Relaxed structures: TiVO4

In TiVO4, every V atom was replaced by Zr, Nb or Ta. Each began in the structure of TiVO4, and the atoms and the lattice relaxed within its symmetry.

TiTaO4 (Cmmm), held on the lattice of TiVO4, relaxed in PBE (VASP):
{"group": "Cmmm", "cell": {"a": 6.518, "b": 6.578, "c": 2.906}, "sites": [["O", "4h", 0.1993, 0.5, 0.5], ["O", "4i", 0, 0.2081, 0], ["Ta", "2d", 0, 0, 0.5], ["Ti", "2b", 0, 0.5, 0]]}
